Relaxed structures: FeRu3

Films of FeRu3 with (0001) faces were cut to different thicknesses. Each has the bulk's composition, and bare surfaces. The in-plane lattice was held at the bulk's, and all atoms relaxed.

The (0001) surface of FeRu3 (P63/mmc), 4.2 Å film, relaxed in PBEsol (Quantum ESPRESSO) (doubtful):
8
Lattice="5.2735 0 0 -2.6368 4.567 0 0 0 15.0752" pbc="T T F"
Fe 1.318 0.761 6.642
Ru 3.955 0.752 6.552
Ru 0.008 3.049 6.552
Ru 2.629 3.049 6.552
Fe 1.318 3.806 8.433
Ru 0.008 1.518 8.523
Ru 2.629 1.518 8.523
Ru -1.318 3.815 8.523

The (0001) surface of FeRu3 (P63/mmc), 6.2 Å film, relaxed in PBEsol (Quantum ESPRESSO) (doubtful):
12
Lattice="5.2735 0 0 -2.6368 4.567 0 0 0 17.1504" pbc="T T F"
Ru 3.955 0.739 6.557
Fe 1.318 0.761 6.619
Ru 0.02 3.056 6.557
Ru 2.617 3.056 6.557
Ru 0.026 1.508 8.575
Ru 2.611 1.508 8.575
Ru -1.318 3.835 8.575
Fe 1.318 3.806 8.575
Fe 1.318 0.761 10.532
Ru 3.955 0.739 10.593
Ru 0.02 3.056 10.593
Ru 2.617 3.056 10.593

The (0001) surface of FeRu3 (P63/mmc), 8.3 Å film, relaxed in PBEsol (Quantum ESPRESSO) (doubtful):
16
Lattice="5.2735 0 0 -2.6368 4.567 0 0 0 19.2256" pbc="T T F"
Ru 3.955 0.743 6.551
Fe 1.318 0.761 6.611
Ru 0.016 3.054 6.551
Ru 2.621 3.054 6.551
Ru 0.029 1.506 8.569
Ru 2.608 1.506 8.569
Ru -1.318 3.839 8.569
Fe 1.318 3.806 8.55
Ru 3.955 0.728 10.656
Fe 1.318 0.761 10.675
Ru 0.029 3.061 10.656
Ru 2.608 3.061 10.656
Fe 1.318 3.806 12.615
Ru 0.016 1.513 12.675
Ru 2.621 1.513 12.675
Ru -1.318 3.824 12.675

The (0001) surface of FeRu3 (P63/mmc), 10.4 Å film, relaxed in PBEsol (Quantum ESPRESSO) (doubtful):
20
Lattice="5.2735 0 0 -2.6368 4.567 0 0 0 21.3009" pbc="T T F"
Ru 3.955 0.752 6.543
Ru 0.008 3.049 6.543
Ru 2.629 3.049 6.543
Fe 1.318 0.761 6.609
Fe 1.318 3.806 8.54
Ru 0.025 1.508 8.561
Ru 2.611 1.508 8.561
Ru -1.318 3.835 8.561
Ru 3.955 0.726 10.65
Fe 1.318 0.761 10.65
Ru 0.03 3.062 10.65
Ru 2.606 3.062 10.65
Ru 0.025 1.508 12.74
Ru 2.611 1.508 12.74
Ru -1.318 3.835 12.74
Fe 1.318 3.806 12.761
Fe 1.318 0.761 14.691
Ru 3.955 0.752 14.758
Ru 0.008 3.049 14.758
Ru 2.629 3.049 14.758
